Relaxed structures: In3AlSb4

In In3AlSb4, a fraction x of the Sb atoms was replaced by As. Every composition used one cell of 16 atoms with 8 of these sites, and the atoms and the lattice relaxed.

In3AlSb2As2 (Pmm2), relaxed in PBE (VASP):
{"group": "Pmm2", "cell": {"a": 4.435, "b": 8.947, "c": 6.307}, "sites": [["Al", "1b", 0, 0.5, 0.0163], ["As", "1c", 0.5, 0, 0.2581], ["As", "1d", 0.5, 0.5, 0.2241], ["In", "1a", 0, 0, 0.0159], ["In", "2h", 0.5, 0.2572, 0.4823], ["Sb", "2g", 0, 0.2612, 0.7605]]}
